Relaxed structures: Al2CS

Films of Al2CS with (11-20) faces were cut to different thicknesses. Each has the bulk's composition, and bare surfaces. Indices refer to the conventional cell of the ordered crystal (R3m). The in-plane lattice was held at the bulk's, and all atoms relaxed.

The (11-20) surface of Al2CS (R3m), 8.7 Å film, relaxed in PBE:
20
Lattice="6.3971 0.0025 0 -1.8701 5.6876 0 0 0 19.92" pbc="T T F"
S 5.301 0.669 6.268
Al -0.45 2.826 6.597
C 1.223 3.601 6.573
Al 1.249 5.445 6.999
Al 0.273 0.138 8.089
Al 1.889 2.789 8.25
S 4.342 3.551 8.158
C 2.088 0.792 8.263
S 5.328 0.732 9.96
Al -0.599 3.016 9.96
C 1.232 3.639 9.96
Al 0.884 5.622 9.96
C 2.088 0.792 11.657
Al 1.889 2.789 11.67
Al 0.273 0.138 11.831
S 4.342 3.551 11.763
Al 1.249 5.445 12.921
Al -0.45 2.826 13.323
C 1.223 3.601 13.347
S 5.301 0.669 13.652
